Relaxed structures: Li15Si4

One point defect at a time was put into Li15Si4: Li vacancy (13-fold site); Si vacancy; Si interstitial. The perfect cell has 38 atoms. Its lattice was held, and the atoms relaxed.

A neutral Li vacancy (13-fold site) in Li15Si4 (I-43d), 38-atom cell, relaxed in PBEsol (GPAW):
37
Lattice="-5.2925 5.2925 5.2925 5.2925 -5.2925 5.2925 5.2925 5.2925 -5.2925" pbc="T T T"
Li 6.305 3.993 -3.047
Li 3.969 5.295 -2.684
Si 2.248 7.478 -2.181
Li 1.612 4.916 -1.299
Li 6.644 2.266 -1.015
Li 3.922 3.098 -0.982
Si 4.832 0.49 -0.425
Li 3.835 6.6 -0.218
Si 0.431 0.443 0.408
Li 1.215 7.018 0.386
Si -0.428 4.856 0.463
Li 1.442 3.038 0.957
Li 6.906 0.426 1.29
Li 5.212 2.762 1.32
Li 3.007 0.925 1.416
Li 4.927 -1.33 1.606
Li -0.962 6.669 2.3
Li 1.467 5.296 2.504
Li 0.93 1.425 3.035
Li -0.94 3.934 3.048
Si 3.095 3.063 3.115
Li 4.912 1.279 3.612
Li 5.709 3.952 3.701
Li 3.687 5.666 3.89
Li -3.017 6.296 3.944
Li 5.288 -2.624 3.956
Li 3.066 -0.95 3.955
Si 0.542 -0.458 4.796
Li 1.287 3.691 4.887
Li -2.572 3.931 5.269
Li 2.628 1.317 5.354
Li 3.957 3.679 5.669
Li 3.941 -3.022 6.263
Li 2.297 -1.019 6.673
Li 0.279 1.157 6.976
Si -2.242 2.316 7.532
Si 2.179 3.071 7.499

A neutral Si vacancy in Li15Si4 (I-43d), 38-atom cell, relaxed in PBEsol (GPAW):
{"group": "R3", "cell": {"a": 14.97, "c": 9.167}, "sites": [["Li", "9b", 0.0342, 0.8502, 0.8783], ["Li", "9b", 0.0389, 0.1904, 0.3754], ["Li", "9b", 0.044, 0.4787, 0.7915], ["Li", "9b", 0.0452, 0.6787, 0.8415], ["Li", "9b", 0.0484, 0.3676, 0.3398], ["Li", "9b", 0.0489, 0.569, 0.2929], ["Li", "9b", 0.1211, 0.0773, 0.1712], ["Li", "9b", 0.122, 0.04, 0.6414], ["Li", "9b", 0.1565, 0.4438, 0.5827], ["Li", "9b", 0.1632, 0.7072, 0.0848], ["Si", "3a", 0, 0, 0.4108], ["Si", "9b", 0.1366, 0.3594, 0.8603], ["Si", "9b", 0.1394, 0.7748, 0.3649]]}

A neutral Si interstitial in Li15Si4 (I-43d), 38-atom cell, relaxed in PBEsol (GPAW):
39
Lattice="-5.2925 5.2925 5.2925 5.2925 -5.2925 5.2925 5.2925 5.2925 -5.2925" pbc="T T T"
Li 6.511 3.898 -3.001
Li 4.084 5.102 -2.539
Si 2.272 7.447 -2.119
Li 6.477 2.115 -1.311
Li 1.685 4.837 -1.278
Li 4.019 2.996 -0.925
Si 4.961 0.399 -0.35
Si -0.381 4.768 0.516
Li 1.512 6.785 0.528
Si 0.629 0.44 0.666
Li 1.464 3.035 1.111
Li 7.113 0.349 1.313
Li 3.188 1.029 1.373
Li 5.504 2.481 1.403
Li 3.79 4.854 1.373
Li 5.089 -1.347 1.718
Li -0.901 2.127 1.693
Li -0.935 6.566 2.326
Li 1.424 5.171 2.723
Si 1.14 1.272 3.105
Si 3.186 2.933 3.172
Li -0.904 3.939 3.194
Li 3.22 -0.591 3.636
Li 5.112 1.312 3.812
Li 5.854 3.923 3.854
Li 5.447 -2.706 4.098
Li -2.902 6.259 4.079
Li 3.685 5.622 4.196
Si 0.721 -0.52 4.79
Li -1.041 1.581 4.793
Li 1.339 3.526 4.926
Li 3.033 -2.361 5.181
Li 2.781 1.267 5.41
Li -2.428 3.88 5.428
Li 4.108 3.547 5.823
Li 2.337 -0.828 6.953
Li 0.46 1.284 7.008
Si 2.302 2.982 7.569
Si -2.031 2.142 7.657

A neutral Si interstitial in Li15Si4 (I-43d), 38-atom cell, relaxed in PBE (SIESTA):
39
Lattice="-5.3126 5.3126 5.3126 5.3126 -5.3126 5.3126 5.3126 5.3126 -5.3126" pbc="T T T"
Li 6.528 3.917 -3.032
Li 4.099 5.122 -2.553
Si 2.29 7.486 -2.156
Li 6.517 2.123 -1.349
Li 1.697 4.847 -1.276
Li 4.04 3.008 -0.922
Si 4.991 0.416 -0.354
Si -0.385 4.774 0.523
Li 1.495 6.83 0.513
Si 0.635 0.437 0.652
Li 1.512 3.038 1.073
Li 7.149 0.342 1.314
Li 3.222 0.994 1.413
Li 5.526 2.515 1.394
Li 3.796 4.888 1.357
Li 5.105 -1.344 1.723
Li -0.858 2.143 1.718
Li -0.923 6.607 2.329
Li 1.432 5.178 2.708
Si 1.166 1.273 3.127
Si 3.212 2.971 3.179
Li -0.905 3.972 3.208
Li 3.228 -0.714 3.705
Li 5.116 1.295 3.785
Li 5.869 3.938 3.848
Li 5.41 -2.717 4.131
Li -2.916 6.3 4.099
Li 3.672 5.653 4.207
Si 0.726 -0.529 4.825
Li -1.046 1.603 4.809
Li 1.351 3.542 4.945
Li 2.944 -2.428 5.375
Li 2.813 1.27 5.411
Li -2.446 3.906 5.432
Li 4.133 3.565 5.836
Li 2.355 -0.759 7.018
Li 0.461 1.292 7.041
Si 2.311 2.997 7.592
Si -2.044 2.15 7.659
